Relaxed structures: Sc3InAl4N8

The amount of O in Sc3InAl4N8 was varied, by putting it in place of one N atom (site 3 of 8) in cells of 48, 32 and 16 atoms. In each cell the atoms and the lattice relaxed.

Sc3InAl4N8 (Pm), relaxed in PBEsol:
{"group": "Pm", "cell": {"a": 7.738, "b": 3.296, "c": 7.772, "beta": 96.94}, "sites": [["Al", "1a", 0.0889, 0, 0.4123], ["Al", "1a", 0.1646, 0, 0.8272], ["Al", "1a", 0.581, 0, 0.9247], ["Al", "1b", 0.9152, 0.5, 0.0791], ["In", "1a", 0.6799, 0, 0.3322], ["N", "1a", 0.3861, 0, 0.7512], ["N", "1a", 0.4689, 0, 0.1261], ["N", "1a", 0.917, 0, 0.2103], ["N", "1a", 0.997, 0, 0.6276], ["N", "1b", 0.112, 0.5, 0.9476], ["N", "1b", 0.2153, 0.5, 0.3923], ["N", "1b", 0.6474, 0.5, 0.4945], ["N", "1b", 0.7126, 0.5, 0.9097], ["Sc", "1b", 0.3214, 0.5, 0.158], ["Sc", "1b", 0.4164, 0.5, 0.5995], ["Sc", "1b", 0.8563, 0.5, 0.6878]]}

Sc3InAl4N8 (Pm), relaxed in r2SCAN+D3(BJ)-ATM:
{"group": "Pm", "cell": {"a": 7.736, "b": 3.29, "c": 7.776, "beta": 96.73}, "sites": [["Al", "1a", 0.0887, 0, 0.4111], ["Al", "1a", 0.1637, 0, 0.8259], ["Al", "1a", 0.5804, 0, 0.9257], ["Al", "1b", 0.915, 0.5, 0.0782], ["In", "1a", 0.6807, 0, 0.3323], ["N", "1a", 0.3862, 0, 0.7536], ["N", "1a", 0.4702, 0, 0.1273], ["N", "1a", 0.9181, 0, 0.2097], ["N", "1a", 0.9983, 0, 0.6266], ["N", "1b", 0.1108, 0.5, 0.9459], ["N", "1b", 0.2147, 0.5, 0.3924], ["N", "1b", 0.6477, 0.5, 0.4948], ["N", "1b", 0.7121, 0.5, 0.9113], ["Sc", "1b", 0.3209, 0.5, 0.1573], ["Sc", "1b", 0.416, 0.5, 0.6001], ["Sc", "1b", 0.8564, 0.5, 0.688]]}

O substituting for N (site 3 of 8) in Sc3InAl4N8 (Pm), 4.17% O, spin-polarized, relaxed in r2SCAN:
48
Lattice="-0.7793 0 7.7553 7.8115 0 -0.1795 0 9.8598 0" pbc="T T T"
Al 3.15 3.295 0.612
Al 3.15 6.564 0.612
Al 3.149 0 0.657
N 7.266 1.664 0.673
N 7.312 4.93 0.693
N 7.266 8.195 0.673
Al 6.317 0 1.122
Al 6.309 3.305 1.117
Al 6.309 6.555 1.117
N 2.907 1.651 1.581
N 2.904 4.93 1.603
N 2.907 8.209 1.581
Sc 0.974 1.653 2.416
Sc 0.974 8.207 2.416
Sc 0.989 4.93 2.476
N 5.598 0 2.852
N 5.598 3.299 2.856
N 5.598 6.561 2.856
Sc 4.383 1.651 3.096
Sc 4.358 4.93 3.142
Sc 4.383 8.209 3.096
N 0.618 0 3.53
N 0.632 3.276 3.624
N 0.632 6.584 3.624
Al 6.813 0 4.312
Al 6.793 3.283 4.33
Al 6.793 6.577 4.33
N 3.425 1.669 4.899
N 3.327 4.93 4.934
N 3.425 8.191 4.899
In 2.104 0 5.142
In 2.062 3.254 5.225
In 2.062 6.606 5.225
N 6.601 1.623 5.369
N 6.562 4.93 5.361
N 6.601 8.237 5.369
Sc 4.713 1.643 6.517
Sc 4.687 4.93 6.495
Sc 4.713 8.217 6.517
Al -0.13 1.669 7.108
N 0.924 3.28 7.092
Al -0.109 4.93 7.087
N 0.924 6.58 7.092
Al -0.13 8.191 7.108
O 0.744 0 7.425
N 4.091 0 7.628
N 4.108 3.294 7.62
N 4.108 6.566 7.62

O substituting for N (site 3 of 8) in Sc3InAl4N8 (Pm), 4.17% O, spin-polarized, relaxed in PBEsol (doubtful):
48
Lattice="-0.7858 0 7.7349 7.7825 0 -0.1885 0 9.8677 0" pbc="T T T"
Al 3.147 3.299 0.612
Al 3.147 6.569 0.612
Al 3.156 0 0.661
N 7.257 1.662 0.666
N 7.295 4.934 0.691
N 7.257 8.206 0.666
Al 6.306 0 1.118
Al 6.296 3.307 1.112
Al 6.296 6.561 1.112
N 2.892 1.651 1.581
N 2.891 4.934 1.602
N 2.892 8.217 1.581
Sc 0.969 1.652 2.412
Sc 0.969 8.216 2.412
Sc 0.986 4.934 2.468
N 5.548 0 2.837
N 5.552 3.298 2.84
N 5.552 6.57 2.84
Sc 4.352 1.653 3.096
Sc 4.335 4.934 3.129
Sc 4.352 8.215 3.096
N 0.603 0 3.522
N 0.615 3.279 3.599
N 0.615 6.589 3.599
Al 6.767 0 4.298
Al 6.751 3.286 4.314
Al 6.751 6.581 4.314
N 3.391 1.66 4.898
N 3.31 4.934 4.912
N 3.391 8.208 4.898
In 2.07 0 5.138
In 2.047 3.261 5.201
In 2.047 6.606 5.201
N 6.554 1.627 5.345
N 6.518 4.934 5.34
N 6.554 8.241 5.345
Sc 4.689 1.646 6.497
Sc 4.663 4.934 6.47
Sc 4.689 8.222 6.497
Al -0.125 1.677 7.081
N 0.919 3.287 7.064
Al -0.111 4.934 7.069
N 0.919 6.581 7.064
Al -0.125 8.191 7.081
O 0.783 0 7.329
N 4.078 0 7.592
N 4.094 3.297 7.584
N 4.094 6.571 7.584

O substituting for N (site 3 of 8) in Sc3InAl4N8 (Pm), 4.17% O, spin-polarized, relaxed in r2SCAN+D3(BJ)-ATM:
48
Lattice="-0.7837 0 7.7367 7.7934 0 -0.1853 0 9.8399 0" pbc="T T T"
Al 3.143 3.289 0.609
Al 3.143 6.551 0.609
Al 3.143 0 0.653
N 7.249 1.661 0.664
N 7.294 4.92 0.684
N 7.249 8.179 0.664
Al 6.303 0 1.114
Al 6.294 3.298 1.11
Al 6.294 6.542 1.11
N 2.9 1.648 1.574
N 2.896 4.92 1.597
N 2.9 8.192 1.574
Sc 0.972 1.649 2.41
Sc 0.972 8.191 2.41
Sc 0.986 4.92 2.469
N 5.582 0 2.839
N 5.582 3.292 2.843
N 5.582 6.548 2.843
Sc 4.37 1.647 3.086
Sc 4.346 4.92 3.132
Sc 4.37 8.193 3.086
N 0.613 0 3.521
N 0.626 3.269 3.614
N 0.626 6.571 3.614
Al 6.793 0 4.296
Al 6.773 3.276 4.314
Al 6.773 6.564 4.314
N 3.412 1.664 4.884
N 3.314 4.92 4.918
N 3.412 8.176 4.884
In 2.093 0 5.134
In 2.053 3.247 5.213
In 2.053 6.593 5.213
N 6.58 1.62 5.349
N 6.541 4.92 5.341
N 6.58 8.22 5.349
Sc 4.699 1.64 6.497
Sc 4.673 4.92 6.475
Sc 4.699 8.2 6.497
Al -0.134 1.665 7.091
N 0.915 3.274 7.073
Al -0.114 4.92 7.07
N 0.915 6.566 7.073
Al -0.134 8.175 7.091
O 0.734 0 7.406
N 4.075 0 7.604
N 4.091 3.288 7.596
N 4.091 6.552 7.596

O substituting for N (site 3 of 8) in Sc3InAl4N8 (Pm), 4.17% O, spin-polarized, relaxed in HSE06:
48
Lattice="-0.7843 0 7.739 7.7937 0 -0.186 0 9.864 0" pbc="T T T"
Al 3.145 3.297 0.607
Al 3.145 6.567 0.607
Al 3.143 0 0.651
N 7.251 1.667 0.668
N 7.298 4.932 0.688
N 7.251 8.197 0.668
Al 6.303 0 1.118
Al 6.294 3.307 1.112
Al 6.294 6.557 1.112
N 2.898 1.652 1.577
N 2.892 4.932 1.598
N 2.898 8.212 1.577
Sc 0.97 1.653 2.412
Sc 0.97 8.211 2.412
Sc 0.984 4.932 2.472
N 5.575 0 2.842
N 5.576 3.301 2.846
N 5.576 6.563 2.846
Sc 4.371 1.652 3.088
Sc 4.346 4.932 3.133
Sc 4.371 8.212 3.088
N 0.615 0 3.518
N 0.628 3.277 3.612
N 0.628 6.587 3.612
Al 6.796 0 4.297
Al 6.776 3.284 4.315
Al 6.776 6.58 4.315
N 3.407 1.67 4.886
N 3.311 4.932 4.92
N 3.407 8.194 4.886
In 2.099 0 5.123
In 2.055 3.257 5.21
In 2.055 6.607 5.21
N 6.537 4.932 5.343
N 6.574 1.624 5.352
N 6.574 8.24 5.352
Sc 4.695 1.644 6.501
Sc 4.671 4.932 6.479
Sc 4.695 8.22 6.501
Al -0.132 1.669 7.092
N 0.919 3.282 7.066
Al -0.111 4.932 7.071
N 0.919 6.582 7.066
Al -0.132 8.195 7.092
O 0.73 0 7.414
N 4.079 0 7.604
N 4.095 3.296 7.595
N 4.095 6.568 7.595

O substituting for N (site 3 of 8) in Sc3InAl4N8 (Pm), 6.25% O, spin-polarized, relaxed in r2SCAN:
32
Lattice="0 -6.5661 0 7.819 0 -0.1929 -0.7931 3.283 7.7734" pbc="T T T"
Al 3.159 0 0.611
N 7.274 -4.93 0.661
Al 3.153 -3.283 0.652
N 7.274 -1.636 0.661
Al 6.305 -3.283 1.101
Al 6.312 0 1.116
N 2.911 -4.927 1.585
N 2.911 -1.639 1.585
Sc 0.976 -4.91 2.425
Sc 0.976 -1.656 2.425
N 5.615 -3.283 2.846
N 5.594 0 2.852
Sc 4.379 -4.92 3.109
Sc 4.379 -1.646 3.109
N 0.609 0 3.533
N 0.636 -3.283 3.629
Al 6.808 -3.283 4.325
Al 6.814 0 4.308
N 3.402 -1.667 4.906
N 3.402 1.667 4.906
In 2.063 -3.283 5.236
In 2.084 0 5.153
N 6.598 -1.626 5.368
N 6.598 1.626 5.368
Sc 4.698 -1.641 6.513
Sc 4.698 1.641 6.513
N 0.914 -3.283 7.115
Al -0.145 -1.664 7.126
Al -0.145 1.664 7.126
O 0.735 0 7.444
N 4.098 -3.283 7.625
N 4.072 0 7.629

O substituting for N (site 3 of 8) in Sc3InAl4N8 (Pm), 6.25% O, spin-polarized, relaxed in PBEsol (doubtful):
32
Lattice="0 -6.5712 0 7.7894 0 -0.196 -0.7937 3.2856 7.7525" pbc="T T T"
Al 3.158 0 0.615
N 7.265 -4.929 0.66
Al 3.161 -3.286 0.658
N 7.265 -1.642 0.66
Al 6.292 -3.286 1.099
Al 6.303 0 1.12
N 2.898 -4.93 1.589
N 2.898 -1.642 1.589
Sc 0.972 -4.915 2.42
Sc 0.972 -1.656 2.42
N 5.565 -3.286 2.831
N 5.548 0 2.845
Sc 4.351 -4.924 3.112
Sc 4.351 -1.647 3.112
N 0.595 0 3.522
N 0.618 -3.286 3.603
Al 6.762 -3.286 4.312
Al 6.772 0 4.299
N 3.372 -1.665 4.908
N 3.372 1.665 4.908
In 2.056 0 5.148
In 2.045 -3.286 5.211
N 6.554 -1.63 5.35
N 6.554 1.63 5.35
Sc 4.679 -1.646 6.496
Sc 4.679 1.646 6.496
N 0.918 -3.286 7.086
Al -0.134 -1.67 7.097
Al -0.134 1.67 7.097
O 0.779 0 7.35
N 4.094 -3.286 7.6
N 4.066 0 7.594

O substituting for N (site 3 of 8) in Sc3InAl4N8 (Pm), 6.25% O, spin-polarized, relaxed in r2SCAN+D3(BJ)-ATM:
32
Lattice="0 -6.5525 0 7.8009 0 -0.199 -0.7977 3.2762 7.7549" pbc="T T T"
Al 3.146 -3.276 0.648
Al 3.152 0 0.608
N 7.256 -4.92 0.652
N 7.256 -1.632 0.652
Al 6.291 -3.276 1.094
Al 6.298 0 1.109
N 2.904 -4.917 1.579
N 2.904 -1.636 1.579
Sc 0.974 -4.9 2.418
Sc 0.974 -1.653 2.418
N 5.598 -3.276 2.833
N 5.577 0 2.839
Sc 4.367 -4.91 3.1
Sc 4.367 -1.642 3.1
N 0.603 0 3.522
N 0.631 -3.276 3.619
Al 6.788 -3.276 4.309
Al 6.795 0 4.291
N 3.388 -1.663 4.89
N 3.388 1.663 4.89
In 2.072 0 5.144
In 2.054 -3.276 5.224
N 6.576 -1.623 5.348
N 6.576 1.623 5.348
Sc 4.684 -1.637 6.493
Sc 4.684 1.637 6.493
N 0.905 -3.276 7.096
Al -0.149 -1.661 7.108
Al -0.149 1.661 7.108
O 0.725 0 7.429
N 4.081 -3.276 7.601
N 4.055 0 7.605

O substituting for N (site 3 of 8) in Sc3InAl4N8 (Pm), 6.25% O, spin-polarized, relaxed in HSE06:
32
Lattice="0 -6.5674 0 7.8045 0 -0.2049 -0.804 3.2837 7.754" pbc="T T T"
Al 3.144 -3.284 0.639
Al 3.155 0 0.602
N 7.257 -4.935 0.651
N 7.257 -1.633 0.651
Al 6.292 -3.284 1.093
Al 6.297 0 1.106
N 2.902 -4.929 1.576
N 2.902 -1.638 1.576
Sc 0.973 -4.911 2.419
Sc 0.973 -1.656 2.419
N 5.595 -3.284 2.831
N 5.572 0 2.836
Sc 4.369 -4.921 3.094
Sc 4.369 -1.646 3.094
N 0.602 0 3.515
N 0.633 -3.284 3.616
Al 6.795 -3.284 4.305
Al 6.8 0 4.285
N 3.386 -1.67 4.881
N 3.386 1.67 4.881
In 2.083 0 5.125
In 2.056 -3.284 5.217
N 6.571 -1.627 5.345
N 6.571 1.627 5.345
Sc 4.679 -1.64 6.49
Sc 4.679 1.64 6.49
N 0.903 -3.284 7.083
Al -0.153 -1.663 7.11
Al -0.153 1.663 7.11
O 0.699 0 7.458
N 4.078 -3.284 7.59
N 4.054 0 7.598

O substituting for N (site 3 of 8) in Sc3InAl4N8 (Pm), 12.5% O, relaxed in r2SCAN:
16
Lattice="0 3.2613 0 -0.8523 0 7.8314 7.8606 0 -0.2498" pbc="T T T"
Al 3.166 0 0.626
N 7.269 1.631 0.6
Al 6.308 0 1.063
N 2.915 1.631 1.562
Sc 0.961 1.631 2.407
N 5.643 0 2.815
Sc 4.405 1.631 3.073
N 0.619 0 3.581
Al 6.852 0 4.287
N 3.459 1.631 4.864
In 2.086 0 5.198
N 6.628 1.631 5.366
Sc 4.671 1.631 6.506
Al -0.232 1.631 7.206
O 0.666 0 7.504
N 4.014 0 7.634

O substituting for N (site 3 of 8) in Sc3InAl4N8 (Pm), 12.5% O, relaxed in PBEsol:
16
Lattice="0 3.2645 0 -0.8507 0 7.8093 7.8281 0 -0.2511" pbc="T T T"
Al 3.171 0 0.632
N 7.254 1.632 0.599
Al 6.294 0 1.064
N 2.906 1.632 1.568
Sc 0.96 1.632 2.396
N 5.594 0 2.807
Sc 4.377 1.632 3.077
N 0.607 0 3.556
Al 6.811 0 4.274
N 3.426 1.632 4.862
In 2.06 0 5.184
N 6.581 1.632 5.347
Sc 4.653 1.632 6.487
Al -0.219 1.632 7.176
O 0.683 0 7.466
N 4.009 0 7.6

O substituting for N (site 3 of 8) in Sc3InAl4N8 (Pm), 12.5% O, relaxed in r2SCAN+D3(BJ)-ATM:
16
Lattice="0 3.2543 0 -0.8549 0 7.812 7.8417 0 -0.2538" pbc="T T T"
Al 3.16 0 0.623
N 7.251 1.627 0.592
Al 6.294 0 1.056
N 2.908 1.627 1.557
Sc 0.959 1.627 2.4
N 5.626 0 2.804
Sc 4.392 1.627 3.065
N 0.615 0 3.572
Al 6.832 0 4.271
N 3.445 1.627 4.849
In 2.075 0 5.191
N 6.606 1.627 5.347
Sc 4.658 1.627 6.486
Al -0.233 1.627 7.186
O 0.66 0 7.485
N 3.999 0 7.61

O substituting for N (site 3 of 8) in Sc3InAl4N8 (Pm), 12.5% O, relaxed in HSE06:
16
Lattice="0 3.263 0 -0.8553 0 7.8167 7.8438 0 -0.2541" pbc="T T T"
Al 3.162 0 0.624
N 7.253 1.631 0.594
Al 6.294 0 1.059
N 2.909 1.631 1.563
Sc 0.957 1.631 2.398
N 5.622 0 2.808
Sc 4.396 1.631 3.069
N 0.617 0 3.567
Al 6.837 0 4.274
N 3.443 1.631 4.855
In 2.082 0 5.174
N 6.604 1.631 5.351
Sc 4.656 1.631 6.495
Al -0.231 1.631 7.19
O 0.657 0 7.497
N 4.003 0 7.613
